Relaxed structures: HfTaW2Si2

Superlattices of HfTaW2Si2 and HfZrW2Si2 were built with (010) interfaces. Each has n planes of Ta and then n of Zr, and n was varied. Indices refer to the conventional cell of the ordered crystal (Fmm2). Each stands free: its atoms and lattice relaxed, so the two kinds of layer share one in-plane lattice. The two pure crystals are given unstrained, in the same structure.

HfTaW2Si2 (Fmm2), relaxed in r2SCAN:
{"group": "Fmm2", "cell": {"a": 5.057, "b": 8.725, "c": 8.492}, "sites": [["Hf", "4a", 0, 0, 0.1592], ["Si", "8b", 0.25, 0.25, 0.2526], ["Ta", "4a", 0, 0, 0.8318], ["W", "8c", 0, 0.1606, 0.502]]}

HfTaW2Si2 (Fmm2), relaxed in PBEsol:
{"group": "Fmm2", "cell": {"a": 5.042, "b": 8.696, "c": 8.449}, "sites": [["Hf", "4a", 0, 0, 0.159], ["Si", "8b", 0.25, 0.25, 0.2525], ["Ta", "4a", 0, 0, 0.8323], ["W", "8c", 0, 0.1601, 0.5019]]}

HfTaW2Si2 (Fmm2), relaxed in HSE06:
{"group": "Fmm2", "cell": {"a": 5.064, "b": 8.702, "c": 8.49}, "sites": [["Hf", "4a", 0, 0, 0.1595], ["Si", "8b", 0.25, 0.25, 0.2527], ["Ta", "4a", 0, 0, 0.8308], ["W", "8c", 0, 0.1611, 0.5022]]}

Hf2ZrTaW4Si4 (Amm2), 1 + 1 superlattice, relaxed in PBEsol:
{"group": "Amm2", "cell": {"a": 8.804, "b": 5.068, "c": 8.441}, "sites": [["Hf", "2a", 0, 0, 0.1638], ["Hf", "2b", 0.5, 0, 0.6574], ["Si", "8f", 0.2528, 0.2483, 0.2513], ["Ta", "2b", 0.5, 0, 0.33], ["W", "4c", 0.1635, 0, 0.5009], ["W", "4c", 0.3438, 0, 0.0009], ["Zr", "2a", 0, 0, 0.84]]}

Hf2ZrTaW4Si4 (Amm2), 1 + 1 superlattice, relaxed in HSE06:
{"group": "Amm2", "cell": {"a": 8.818, "b": 5.088, "c": 8.479}, "sites": [["Hf", "2a", 0, 0, 0.1644], ["Hf", "2b", 0.5, 0, 0.658], ["Si", "8f", 0.253, 0.2481, 0.2515], ["Ta", "2b", 0.5, 0, 0.3283], ["W", "4c", 0.165, 0, 0.5009], ["W", "4c", 0.3427, 0, 0.0014], ["Zr", "2a", 0, 0, 0.8386]]}

Hf2ZrTaW4Si4 (Aem2), 2 + 2 superlattice, relaxed in PBEsol:
{"group": "Aem2", "cell": {"a": 17.615, "b": 5.067, "c": 8.44}, "sites": [["Hf", "4c", 0.1233, 0.25, 0.4082], ["Hf", "4c", 0.3732, 0.25, 0.9135], ["Si", "4a", 0, 0, 0.0021], ["Si", "4b", 0.5, 0, 0.5], ["Si", "8d", 0.2468, 0.0021, 0.0013], ["Ta", "4c", 0.1233, 0.25, 0.081], ["W", "4c", 0.0443, 0.25, 0.7518], ["W", "4c", 0.2013, 0.25, 0.7507], ["W", "4c", 0.2916, 0.25, 0.2511], ["W", "4c", 0.4539, 0.25, 0.2499], ["Zr", "4c", 0.3732, 0.25, 0.5891]]}

Hf2ZrTaW4Si4 (Aem2), 2 + 2 superlattice, relaxed in HSE06:
{"group": "Aem2", "cell": {"a": 17.652, "b": 5.086, "c": 8.477}, "sites": [["Hf", "4c", 0.127, 0.25, 0.9142], ["Hf", "4c", 0.3768, 0.25, 0.409], ["Si", "4a", 0, 0, 0.4993], ["Si", "4b", 0.5, 0, 0.003], ["Si", "8d", 0.2533, 0.0023, 0.0017], ["Ta", "4c", 0.3767, 0.25, 0.0794], ["W", "4c", 0.0454, 0.25, 0.249], ["W", "4c", 0.2091, 0.25, 0.2511], ["W", "4c", 0.2984, 0.25, 0.7515], ["W", "4c", 0.4561, 0.25, 0.753], ["Zr", "4c", 0.1267, 0.25, 0.5873]]}

HfZrW2Si2 (Fmm2), relaxed in PBEsol:
{"group": "Fmm2", "cell": {"a": 5.091, "b": 8.922, "c": 8.427}, "sites": [["Hf", "4a", 0, 0, 0.1626], ["Si", "8b", 0.25, 0.25, 0.2498], ["W", "8c", 0, 0.1587, 0.4998], ["Zr", "4a", 0, 0, 0.8382]]}

HfZrW2Si2 (Fmm2), relaxed in HSE06:
{"group": "Fmm2", "cell": {"a": 5.113, "b": 8.948, "c": 8.459}, "sites": [["Hf", "4a", 0, 0, 0.1637], ["Si", "8b", 0.25, 0.25, 0.25], ["W", "8c", 0, 0.1599, 0.4999], ["Zr", "4a", 0, 0, 0.8365]]}
